Relaxed structures from a DFT study of vanadium (V, which isn't a vacancy) on Al's site in AlN (P63mc)

They can include metastable forms and reference structures, such as a clean host or a free molecule. Learned potentials proposed many of the starting structures, and made any amorphous part.

A periodic cell (Al31N32V, charge +2), relaxed in r2SCAN:
64
Lattice="7.7677 2.6908 -4.9791 -1.5535 8.0724 -4.9791 7.7677 2.6908 4.9791" pbc="T T T"
N 7.763 9.867 -8.052
N 4.66 9.865 -8.049
Al 6.214 8.966 -7.454
N 4.659 6.279 -5.565
N 3.1 8.968 -5.56
N 6.218 8.963 -5.556
N 9.311 8.966 -5.562
N 10.872 11.67 -5.561
N 7.771 6.224 -5.539
Al 4.622 4.515 -4.955
V 7.766 4.484 -4.992
Al 3.101 7.178 -4.966
Al 6.168 7.194 -4.955
Al 9.367 7.198 -4.954
Al 4.66 9.863 -4.975
Al 7.765 9.864 -4.969
Al 10.871 9.868 -4.972
Al 12.43 12.505 -4.953
N 7.764 4.486 -3.166
N 1.547 4.483 -3.067
N 4.659 4.487 -3.073
N 10.87 4.487 -3.074
N 3.105 7.176 -3.068
N 6.21 7.175 -3.072
N 9.322 7.176 -3.07
N 12.43 7.173 -3.064
N 4.658 9.871 -3.067
N 7.764 9.872 -3.061
N 10.873 9.867 -3.075
N 13.984 9.865 -3.064
Al 3.103 3.588 -2.484
Al 6.168 3.562 -2.474
Al 9.364 3.561 -2.473
Al 1.557 6.278 -2.483
Al 4.653 6.282 -2.472
Al 7.767 6.331 -2.475
Al 10.878 6.279 -2.475
Al 3.108 8.966 -2.482
Al 6.211 8.972 -2.484
Al 9.326 8.978 -2.482
Al 12.422 8.972 -2.489
Al 10.869 11.651 -2.482
N 1.505 0.925 -0.561
N 3.11 3.59 -0.584
N 6.221 3.589 -0.592
N 9.317 3.589 -0.59
N 4.658 6.279 -0.577
N 7.77 6.271 -0.592
N 10.882 6.277 -0.577
N 14.029 6.302 -0.561
N 6.213 8.964 -0.584
N 9.318 8.975 -0.581
Al 3.147 1.823 0.024
Al 4.665 4.493 0.007
Al 7.769 4.484 0.001
Al 10.874 4.487 0.01
Al 6.208 7.167 0.006
Al 9.324 7.176 0.004
Al 7.761 9.817 0.024
N 7.764 4.486 1.909
N 10.868 4.484 1.918
Al 6.211 3.587 2.442
Al 9.319 3.588 2.443
Al 7.766 6.28 2.44

A periodic cell (Al31N32V, atomic moments summing to 1.8 μB), relaxed in r2SCAN:
64
Lattice="7.7677 2.6908 -4.9791 -1.5535 8.0724 -4.9791 7.7677 2.6908 4.9791" pbc="T T T"
N 4.658 9.866 -8.049
N 7.769 9.863 -8.048
Al 3.109 8.968 -7.459
Al 6.213 8.972 -7.462
N 4.661 6.277 -5.561
N 7.765 6.379 -5.588
N 3.122 8.966 -5.562
N 6.21 8.985 -5.566
N 9.327 8.981 -5.563
N 10.866 11.648 -5.562
V 7.766 4.485 -5.03
Al 0.012 7.152 -4.967
Al 3.107 7.174 -4.974
Al 6.199 7.201 -4.967
Al 9.332 7.198 -4.966
Al 4.662 9.871 -4.973
Al 7.768 9.866 -4.976
Al 10.875 9.865 -4.969
Al 12.413 12.536 -4.966
N 1.558 4.489 -3.077
N 4.655 4.485 -3.07
N 10.878 4.484 -3.07
N 3.107 7.176 -3.076
N 6.21 7.179 -3.069
N 9.32 7.177 -3.07
N 12.418 7.18 -3.08
N 4.659 9.858 -3.077
N 7.769 9.858 -3.079
N 10.873 9.867 -3.069
N 13.972 9.872 -3.079
N 7.766 4.485 -3.007
Al -0.002 3.612 -2.498
Al 3.105 3.586 -2.483
Al 6.208 3.586 -2.475
Al 9.326 3.585 -2.474
Al 1.558 6.28 -2.481
Al 4.659 6.279 -2.485
Al 7.766 6.284 -2.475
Al 10.871 6.277 -2.483
Al 3.107 8.965 -2.481
Al 6.215 8.972 -2.482
Al 9.323 8.967 -2.481
Al 12.427 8.968 -2.483
N 1.64 0.846 -0.609
N 3.104 3.587 -0.582
N 6.209 3.591 -0.57
N 9.319 3.588 -0.57
N 13.894 6.229 -0.609
N 4.657 6.28 -0.587
N 7.761 6.281 -0.57
N 10.858 6.274 -0.587
N 6.213 8.971 -0.582
N 9.33 8.956 -0.584
Al 3.133 1.794 0.012
Al 4.655 4.49 0.003
Al 7.764 4.487 0.019
Al 10.874 4.484 0.003
Al 6.206 7.177 0.004
Al 9.317 7.17 0.007
Al 12.398 7.174 0.011
N 7.765 4.485 1.945
N 10.882 4.487 1.9
Al 6.191 3.576 2.481
Al 9.341 3.576 2.481

A periodic cell (Al31N32V, charge -2, atomic moments summing to 3 μB), relaxed in r2SCAN:
64
Lattice="7.7677 2.6908 -4.9791 -1.5535 8.0724 -4.9791 7.7677 2.6908 4.9791" pbc="T T T"
N 7.779 9.848 -8.031
N 4.646 9.867 -8.041
Al 6.204 8.979 -7.459
Al 3.098 8.978 -7.444
N 7.699 6.48 -5.658
N 4.627 6.296 -5.564
N 6.184 9.008 -5.569
N 10.898 11.638 -5.552
N 9.345 8.941 -5.55
N 3.103 8.988 -5.547
Al 9.293 7.085 -4.961
Al -0.016 7.169 -4.966
Al 3.076 7.194 -4.973
Al 6.184 7.201 -4.983
Al 7.779 9.834 -4.993
Al 4.641 9.879 -4.966
Al 10.869 9.859 -4.966
Al 12.454 12.605 -4.971
V 7.947 4.503 -4.922
N 1.559 4.482 -3.086
N 4.658 4.489 -3.082
N 3.105 7.173 -3.07
N 6.207 7.178 -3.075
N 12.408 7.194 -3.088
N 7.766 9.833 -3.11
N 4.666 9.86 -3.079
N 10.862 9.875 -3.063
N 13.945 9.883 -3.099
N 10.901 4.475 -3.04
N 9.321 7.189 -3.049
N 7.756 4.485 -2.804
Al 3.11 3.587 -2.497
Al 6.21 3.588 -2.465
Al 9.319 3.589 -2.473
Al 1.56 6.26 -2.463
Al 4.662 6.274 -2.49
Al 7.771 6.277 -2.467
Al 10.868 6.275 -2.479
Al 3.125 8.966 -2.466
Al 6.216 8.97 -2.49
Al 9.313 8.969 -2.47
Al 12.415 8.976 -2.479
N 1.761 0.736 -0.717
N 13.834 6.227 -0.655
N 3.137 3.608 -0.616
N 6.189 3.589 -0.551
N 9.351 3.564 -0.554
N 4.655 6.281 -0.593
N 7.755 6.3 -0.55
N 10.848 6.274 -0.587
N 9.322 8.942 -0.573
N 6.208 8.953 -0.599
Al 3.04 1.82 0.021
Al 4.652 4.494 0.003
Al 7.773 4.48 -0.031
Al 10.901 4.481 -0.011
Al 6.197 7.182 -0.002
Al 9.317 7.17 0.007
Al 12.426 7.177 -0.008
N 7.772 4.488 1.902
N 10.893 4.496 1.875
Al 9.347 3.561 2.447
Al 6.201 3.591 2.498
Al 7.746 6.304 2.475

A periodic cell (Al31N32V, charge -4, atomic moments summing to 2.7 μB), relaxed in r2SCAN:
64
Lattice="7.7677 2.6908 -4.9791 -1.5535 8.0724 -4.9791 7.7677 2.6908 4.9791" pbc="T T T"
N 4.653 9.824 -8.038
N 7.769 9.814 -8.026
Al 6.214 8.94 -7.437
Al 3.083 8.972 -7.431
N 6.193 9.035 -5.55
N 4.616 6.304 -5.536
N 7.708 6.565 -5.523
N 3.167 8.984 -5.538
N 9.357 8.972 -5.539
N 10.888 11.626 -5.538
V 7.888 4.407 -5.257
Al 9.314 7.148 -4.953
Al 3.062 7.201 -4.954
Al 7.784 9.876 -4.967
Al 12.447 12.577 -4.952
Al 4.577 4.498 -4.946
Al -0.009 7.135 -4.944
Al 6.163 7.237 -4.948
Al 4.669 9.925 -4.95
Al 10.881 9.862 -4.94
N 1.53 4.466 -3.059
N 4.596 4.509 -3.055
N 6.162 7.219 -3.056
N 9.354 7.201 -3.06
N 12.456 7.18 -3.051
N 13.988 9.841 -3.052
N 4.664 9.895 -3.059
N 7.773 9.872 -3.079
N 10.921 4.509 -3.045
N 3.083 7.189 -3.049
N 10.879 9.863 -3.039
N 7.756 4.49 -2.855
Al 6.182 3.578 -2.568
Al 9.338 3.578 -2.571
Al 7.76 6.309 -2.569
Al 3.056 3.557 -2.456
Al 4.643 6.289 -2.461
Al 10.902 6.292 -2.456
Al 6.215 9.03 -2.456
Al 9.306 8.986 -2.452
Al 12.451 8.955 -2.454
Al 1.542 6.241 -2.449
Al 3.134 8.998 -2.448
N 9.398 3.543 -0.676
N 6.138 3.567 -0.679
N 7.746 6.356 -0.68
N 1.919 0.689 -0.569
N 3.143 3.617 -0.564
N 4.66 6.278 -0.563
N 10.804 6.264 -0.57
N 6.205 8.923 -0.564
N 9.336 8.911 -0.559
N 13.696 6.186 -0.54
Al 7.768 4.485 -0.341
Al 3.142 1.82 0.036
Al 4.691 4.485 0.036
Al 10.873 4.466 0.014
Al 6.227 7.149 0.034
Al 9.272 7.14 0.029
N 7.748 4.501 1.463
N 10.869 4.476 1.903
Al 6.41 3.673 2.593
Al 9.143 3.684 2.581
Al 7.786 6.071 2.588

A periodic cell (Al31N32V, charge -3, atomic moments summing to 3.4 μB), relaxed in r2SCAN:
64
Lattice="7.7677 2.6908 -4.9791 -1.5535 8.0724 -4.9791 7.7677 2.6908 4.9791" pbc="T T T"
N 4.638 9.841 -8.021
N 7.792 9.83 -8.017
Al 3.082 8.972 -7.44
Al 6.21 8.963 -7.449
N 7.756 6.447 -5.722
N 4.616 6.303 -5.577
N 6.198 8.96 -5.56
N 9.356 8.938 -5.548
N 3.084 8.979 -5.545
N 10.918 11.645 -5.548
Al 4.733 4.503 -4.972
Al 6.234 7.103 -4.972
Al 9.283 7.087 -4.958
Al -0.058 7.247 -4.958
Al 3.075 7.193 -4.968
Al 4.645 9.848 -4.981
Al 7.782 9.823 -4.99
Al 10.876 9.865 -4.967
Al 12.486 12.633 -4.958
V 7.77 4.482 -4.671
N 1.572 4.484 -3.104
N 4.634 4.482 -3.057
N 3.11 7.173 -3.064
N 6.202 7.199 -3.057
N 12.4 7.202 -3.107
N 7.763 9.842 -3.109
N 4.67 9.85 -3.104
N 10.858 9.876 -3.067
N 13.945 9.877 -3.107
N 10.918 4.481 -3.038
N 9.331 7.207 -3.042
N 7.774 4.481 -2.552
Al 3.094 3.58 -2.489
Al 6.202 3.578 -2.477
Al 9.345 3.573 -2.473
Al 1.568 6.246 -2.461
Al 4.671 6.272 -2.49
Al 7.77 6.293 -2.476
Al 10.878 6.284 -2.47
Al 3.142 8.972 -2.461
Al 6.214 8.984 -2.49
Al 9.306 8.988 -2.461
Al 12.415 8.977 -2.486
N 1.695 0.814 -0.749
N 13.83 6.203 -0.743
N 9.4 3.541 -0.551
N 3.113 3.593 -0.602
N 6.154 3.554 -0.553
N 4.661 6.278 -0.593
N 7.767 6.346 -0.553
N 10.874 6.296 -0.581
N 6.211 8.96 -0.603
N 9.301 8.982 -0.566
Al 7.776 4.479 -0.172
Al 3.015 1.807 0.021
Al 4.64 4.482 -0.007
Al 10.918 4.492 -0.011
Al 6.206 7.193 -0.007
Al 9.329 7.196 -0.002
N 7.763 4.487 1.791
N 10.893 4.5 1.87
Al 6.216 3.597 2.43
Al 9.312 3.592 2.424
Al 7.76 6.272 2.43

A periodic cell (Al31N32V, charge -1, atomic moments summing to 2.5 μB), relaxed in r2SCAN:
64
Lattice="7.7677 2.6908 -4.9791 -1.5535 8.0724 -4.9791 7.7677 2.6908 4.9791" pbc="T T T"
N 4.657 9.866 -8.05
N 7.774 9.859 -8.044
Al 3.109 8.971 -7.458
Al 6.213 8.973 -7.455
N 4.649 6.284 -5.568
N 7.777 6.475 -5.628
N 3.13 8.969 -5.564
N 6.204 8.988 -5.562
N 9.339 8.992 -5.565
N 10.864 11.632 -5.566
Al 4.664 4.486 -4.966
V 7.722 4.509 -5.037
Al 0.016 7.162 -4.969
Al 3.104 7.176 -4.98
Al 6.215 7.17 -4.967
Al 9.328 7.202 -4.972
Al 4.664 9.868 -4.974
Al 7.768 9.858 -4.976
Al 10.876 9.865 -4.966
Al 12.408 12.536 -4.972
N 1.565 4.493 -3.085
N 4.653 4.484 -3.059
N 10.883 4.482 -3.064
N 3.109 7.173 -3.08
N 6.21 7.181 -3.06
N 9.319 7.177 -3.07
N 12.41 7.186 -3.089
N 4.659 9.851 -3.086
N 7.768 9.853 -3.082
N 10.871 9.868 -3.068
N 13.963 9.876 -3.089
N 7.776 4.48 -2.929
Al -0.002 3.623 -2.495
Al 3.104 3.586 -2.483
Al 6.22 3.594 -2.475
Al 9.323 3.586 -2.467
Al 1.56 6.277 -2.481
Al 4.663 6.276 -2.485
Al 7.765 6.269 -2.475
Al 10.87 6.277 -2.476
Al 3.111 8.963 -2.481
Al 6.214 8.972 -2.483
Al 9.32 8.966 -2.479
Al 12.426 8.97 -2.481
N 1.691 0.818 -0.62
N 3.105 3.586 -0.583
N 6.201 3.589 -0.559
N 9.329 3.583 -0.558
N 13.816 6.172 -0.649
N 4.657 6.28 -0.587
N 7.76 6.287 -0.559
N 10.853 6.277 -0.583
N 9.332 8.949 -0.585
N 6.214 8.971 -0.583
Al 3.126 1.786 0.011
Al 4.651 4.488 0.001
Al 7.765 4.485 0.01
Al 10.881 4.487 0.003
Al 6.206 7.181 0.001
Al 9.32 7.171 0.005
N 7.763 4.487 1.945
N 10.885 4.49 1.898
Al 6.181 3.57 2.484
Al 9.344 3.574 2.495

A periodic cell (Al31N32V, charge +1, atomic moments summing to 0.9 μB), relaxed in r2SCAN:
64
Lattice="7.7677 2.6908 -4.9791 -1.5535 8.0724 -4.9791 7.7677 2.6908 4.9791" pbc="T T T"
N 4.656 9.861 -8.051
N 7.768 9.862 -8.053
Al 3.104 8.962 -7.455
Al 6.213 8.968 -7.46
N 4.66 6.285 -5.558
N 7.766 6.281 -5.589
N 3.116 8.97 -5.557
N 6.216 8.967 -5.562
N 9.316 8.97 -5.561
N 10.867 11.664 -5.555
V 7.765 4.462 -5.012
Al 3.103 7.18 -4.965
Al 6.194 7.191 -4.96
Al 9.334 7.193 -4.958
Al 4.667 9.866 -4.969
Al 7.765 9.862 -4.969
Al 10.868 9.868 -4.967
Al 12.421 12.53 -4.961
Al 4.603 4.512 -4.945
N 1.554 4.487 -3.075
N 4.657 4.485 -3.057
N 7.763 4.464 -3.088
N 10.872 4.485 -3.056
N 3.106 7.177 -3.067
N 6.211 7.174 -3.071
N 9.317 7.173 -3.068
N 12.426 7.175 -3.06
N 4.659 9.867 -3.066
N 7.766 9.866 -3.066
N 10.871 9.866 -3.069
N 13.975 9.869 -3.077
Al 3.101 3.587 -2.476
Al 6.187 3.564 -2.465
Al 9.343 3.564 -2.465
Al 1.558 6.277 -2.481
Al 4.656 6.282 -2.472
Al 7.764 6.292 -2.486
Al 10.872 6.28 -2.472
Al 3.109 8.966 -2.475
Al 6.213 8.969 -2.482
Al 9.323 8.97 -2.481
Al 12.424 8.973 -2.481
N 1.593 0.909 -0.566
N 3.104 3.597 -0.575
N 6.212 3.591 -0.574
N 9.315 3.588 -0.574
N 4.654 6.282 -0.576
N 7.761 6.274 -0.589
N 10.861 6.277 -0.576
N 13.937 6.29 -0.565
N 6.21 8.974 -0.582
N 9.321 8.975 -0.582
Al 3.158 1.822 0.035
Al 4.658 4.495 0.015
Al 7.764 4.486 0.013
Al 10.87 4.487 0.016
Al 6.206 7.176 0.001
Al 9.311 7.179 0.003
Al 7.767 9.838 0.016
N 7.764 4.481 1.928
N 10.87 4.484 1.92
Al 7.765 6.291 2.447
Al 6.204 3.581 2.475
Al 9.326 3.58 2.474

A periodic cell (Al77N78V, charge +2), relaxed in r2SCAN:
156
Lattice="10.8748 2.6908 4.9791 6.2141 5.3816 -9.9581 -1.5535 8.0724 9.9581" pbc="T T T"
Al 7.815 6.251 -7.455
N 4.672 6.283 -5.58
N 7.761 6.282 -5.58
N 10.872 6.28 -5.563
Al 4.666 4.483 -4.971
Al 7.767 4.482 -4.966
Al 6.217 7.174 -4.961
Al 9.322 7.176 -4.966
Al 12.423 7.174 -4.967
N 4.664 4.487 -3.075
N 7.771 4.485 -3.07
N 6.218 7.174 -3.072
N 9.322 7.174 -3.07
N 12.43 7.176 -3.07
N 15.537 7.174 -3.079
N 7.768 9.864 -3.074
N 10.876 9.866 -3.075
N 13.983 9.868 -3.079
Al 3.116 3.592 -2.492
Al 6.218 3.587 -2.484
Al 4.664 6.279 -2.48
Al 7.771 6.277 -2.477
Al 10.875 6.278 -2.481
Al 13.973 6.27 -2.479
Al 15.488 8.942 -2.476
Al 6.217 8.967 -2.481
Al 9.323 8.969 -2.483
Al 12.418 8.966 -2.479
N 1.511 0.922 -0.574
N 3.109 3.589 -0.589
N 6.215 3.584 -0.582
N 4.658 6.281 -0.582
N 7.768 6.279 -0.577
N 10.877 6.281 -0.575
N 13.987 6.281 -0.581
N 6.216 8.971 -0.583
N 9.324 8.972 -0.583
N 12.435 8.971 -0.583
N 4.659 11.658 -0.589
N 7.765 11.668 -0.586
N 10.876 11.66 -0.585
N 13.985 11.658 -0.585
Al 3.155 1.823 0.019
Al 1.602 4.511 0.018
Al 4.674 4.492 0.004
Al 7.764 4.485 -0.002
Al 10.877 4.483 -0.022
Al 3.107 7.18 0.004
Al 6.213 7.177 0.005
Al 9.32 7.18 0
Al 12.434 7.18 0
Al 4.659 9.851 0.005
Al 7.771 9.863 0.005
Al 10.877 9.868 0.006
Al 13.984 9.868 0.01
Al 6.211 12.501 0.019
Al 9.327 12.552 0.008
Al 12.428 12.554 0.008
N -0.001 1.794 1.808
N 3.106 1.796 1.9
N 1.555 4.483 1.898
N 4.66 4.485 1.902
N 7.768 4.485 1.912
N 10.875 4.485 1.903
N 3.106 7.175 1.902
N 6.211 7.177 1.904
N 9.319 7.175 1.913
N 12.429 7.174 1.912
N 4.659 9.867 1.901
N 7.765 9.866 1.904
N 10.875 9.865 1.907
N 13.986 9.863 1.905
N 6.211 12.556 1.9
N 9.318 12.558 1.906
N 12.429 12.556 1.908
N 15.539 12.553 1.904
Al 9.319 3.586 2.422
Al 10.874 6.282 2.422
Al 3.115 3.593 2.504
Al 6.209 3.586 2.491
Al 1.557 6.289 2.5
Al 4.659 6.281 2.496
Al 7.758 6.284 2.488
Al 3.107 8.968 2.497
Al 6.211 8.97 2.496
Al 9.32 8.976 2.49
Al 12.43 8.976 2.489
Al 4.66 11.648 2.505
Al 7.776 11.653 2.5
Al 10.874 11.659 2.493
Al 13.982 11.658 2.493
Al 9.332 14.346 2.499
Al 12.424 14.346 2.489
N 0.002 3.575 4.377
N 3.108 3.584 4.394
N 6.221 3.586 4.392
N 9.363 3.612 4.406
N 10.874 6.229 4.406
N 1.555 6.272 4.396
N 4.66 6.275 4.394
N 7.764 6.28 4.39
N 3.109 8.968 4.396
N 6.216 8.972 4.396
N 9.325 8.964 4.393
N 12.42 8.965 4.392
N 4.663 11.662 4.395
N 7.767 11.663 4.396
N 10.871 11.661 4.394
N 13.976 11.662 4.393
N 12.428 14.36 4.392
Al 1.558 4.481 4.989
Al 4.656 4.485 4.986
Al 7.72 4.515 4.999
V 10.874 4.484 4.955
Al 3.108 7.174 4.984
Al 6.2 7.183 4.984
Al 9.27 7.201 4.999
Al 1.562 9.866 4.978
Al 4.661 9.865 4.986
Al 7.764 9.871 4.986
Al 10.872 9.873 4.989
Al 9.32 12.558 4.991
Al 12.422 12.554 4.985
Al 13.983 15.192 4.999
N 0 7.175 6.891
N 3.107 7.175 6.883
N 6.215 7.174 6.882
N 9.32 7.174 6.879
N 1.555 9.867 6.89
N 4.663 9.867 6.885
N 7.768 9.865 6.885
N 10.876 9.864 6.887
N 9.323 12.557 6.893
N 12.429 12.557 6.884
Al 0.005 8.968 7.401
Al 1.56 6.274 7.47
Al 4.66 6.278 7.475
Al 7.758 6.284 7.484
Al 10.875 6.334 7.482
Al 3.115 8.965 7.468
Al 6.214 8.969 7.475
Al 9.32 8.981 7.479
Al 7.769 11.659 7.477
Al 10.877 11.66 7.475
N 3.099 8.966 9.371
N 6.215 8.965 9.375
N 9.325 8.963 9.377
N 7.767 11.656 9.384
N 10.88 11.656 9.382
Al 9.321 7.17 9.966
Al 4.666 9.862 9.961
Al 7.767 9.857 9.957
Al 10.879 9.859 9.958
N 4.66 9.868 11.862
N 7.769 9.866 11.87
Al 9.322 8.959 12.444

A periodic cell (Al77N78V, atomic moments summing to 1.8 μB), relaxed in r2SCAN:
156
Lattice="10.8748 2.6908 4.9791 6.2141 5.3816 -9.9581 -1.5535 8.0724 9.9581" pbc="T T T"
Al 7.773 6.276 -7.454
N 4.655 6.275 -5.554
N 7.772 6.276 -5.553
N 10.873 6.276 -5.556
Al 4.66 4.484 -4.967
Al 7.767 4.486 -4.966
Al 6.213 7.177 -4.979
Al 9.321 7.175 -4.967
Al 12.424 7.173 -4.968
N 4.662 4.484 -3.068
N 7.769 4.484 -3.065
N 6.214 7.176 -3.075
N 9.323 7.175 -3.066
N 12.427 7.175 -3.067
N 15.534 7.171 -3.068
N 7.769 9.864 -3.07
N 10.872 9.867 -3.069
N 13.976 9.866 -3.068
Al 3.109 3.588 -2.481
Al 6.214 3.587 -2.48
Al 4.663 6.28 -2.483
Al 7.766 6.28 -2.484
Al 10.875 6.277 -2.475
Al 13.981 6.277 -2.479
Al 6.214 8.969 -2.482
Al 9.322 8.969 -2.48
Al 12.425 8.97 -2.478
Al 15.53 8.966 -2.476
N 1.641 0.849 -0.607
N 3.108 3.588 -0.579
N 6.216 3.586 -0.581
N 4.663 6.28 -0.581
N 7.767 6.279 -0.584
N 10.876 6.273 -0.571
N 13.983 6.278 -0.582
N 6.215 8.968 -0.581
N 9.324 8.965 -0.581
N 12.428 8.969 -0.58
N 7.78 11.645 -0.581
N 4.663 11.661 -0.579
N 10.878 11.657 -0.579
N 13.983 11.66 -0.579
Al 3.138 1.792 0.015
Al 1.566 4.509 0.013
Al 4.663 4.486 0.008
Al 7.765 4.487 0.005
Al 10.877 4.483 0.026
Al 3.114 7.183 0.01
Al 6.215 7.176 0.009
Al 9.32 7.175 0.005
Al 12.432 7.177 0.007
Al 4.663 9.866 0.01
Al 7.773 9.858 0.009
Al 10.875 9.864 0.011
Al 13.981 9.866 0.011
Al 6.231 12.534 0.015
Al 9.326 12.554 0.01
Al 12.429 12.555 0.01
N 3.113 1.794 1.912
N 1.555 4.489 1.91
N 4.658 4.487 1.908
N 7.759 4.488 1.901
N 10.876 4.483 1.946
N 3.109 7.178 1.909
N 6.213 7.177 1.91
N 9.314 7.179 1.902
N 12.436 7.181 1.903
N 4.661 9.867 1.91
N 7.766 9.866 1.909
N 10.874 9.864 1.911
N 13.984 9.869 1.91
N 6.216 12.554 1.912
N 9.322 12.557 1.91
N 12.427 12.554 1.91
N 15.535 12.557 1.911
N 0 1.794 1.961
Al 3.106 3.588 2.5
Al 6.209 3.588 2.5
Al 9.3 3.575 2.486
Al 1.556 6.281 2.5
Al 4.66 6.28 2.5
Al 7.766 6.279 2.497
Al 10.875 6.302 2.486
Al 3.108 8.97 2.499
Al 6.214 8.97 2.5
Al 9.319 8.972 2.5
Al 12.431 8.973 2.5
Al 4.661 11.661 2.501
Al 7.769 11.659 2.503
Al 10.874 11.659 2.501
Al 13.982 11.661 2.501
Al 9.324 14.35 2.503
Al 12.428 14.346 2.502
N 9.236 3.539 4.372
N -0.002 3.594 4.403
N 3.101 3.587 4.399
N 6.193 3.586 4.399
N 1.556 6.279 4.398
N 4.658 6.28 4.4
N 7.765 6.278 4.399
N 10.875 6.375 4.372
N 3.108 8.97 4.398
N 6.213 8.97 4.4
N 9.312 8.985 4.399
N 12.436 8.987 4.399
N 4.661 11.661 4.401
N 7.765 11.663 4.402
N 10.871 11.658 4.4
N 13.984 11.665 4.401
N 12.417 14.335 4.401
V 10.876 4.483 4.928
Al 1.551 4.486 4.989
Al 4.65 4.486 4.99
Al 7.739 4.483 4.993
Al 3.106 7.177 4.989
Al 6.211 7.176 4.989
Al 9.307 7.198 4.992
Al 1.558 9.867 4.985
Al 4.66 9.867 4.988
Al 7.763 9.874 4.992
Al 10.873 9.868 4.989
Al 12.424 12.549 4.992
Al 9.32 12.556 4.992
Al 13.968 15.224 4.993
N 0.003 7.166 6.881
N 3.107 7.176 6.889
N 6.213 7.176 6.888
N 9.317 7.178 6.889
N 1.563 9.87 6.881
N 4.664 9.867 6.887
N 7.768 9.869 6.892
N 10.875 9.866 6.891
N 9.321 12.556 6.893
N 12.426 12.554 6.892
Al 1.557 6.274 7.479
Al 4.661 6.278 7.48
Al 7.766 6.279 7.48
Al 10.874 6.284 7.481
Al 0.023 8.957 7.465
Al 3.113 8.97 7.479
Al 6.215 8.969 7.479
Al 9.321 8.97 7.479
Al 7.768 11.661 7.485
Al 10.873 11.659 7.483
N 3.129 8.967 9.378
N 6.22 8.967 9.377
N 9.323 8.969 9.376
N 7.771 11.661 9.388
N 10.874 11.66 9.387
Al 9.32 7.176 9.97
Al 4.672 9.866 9.97
Al 7.771 9.862 9.965
Al 10.876 9.862 9.965
N 4.664 9.866 11.87
N 7.768 9.857 11.861
Al 9.323 8.969 12.457
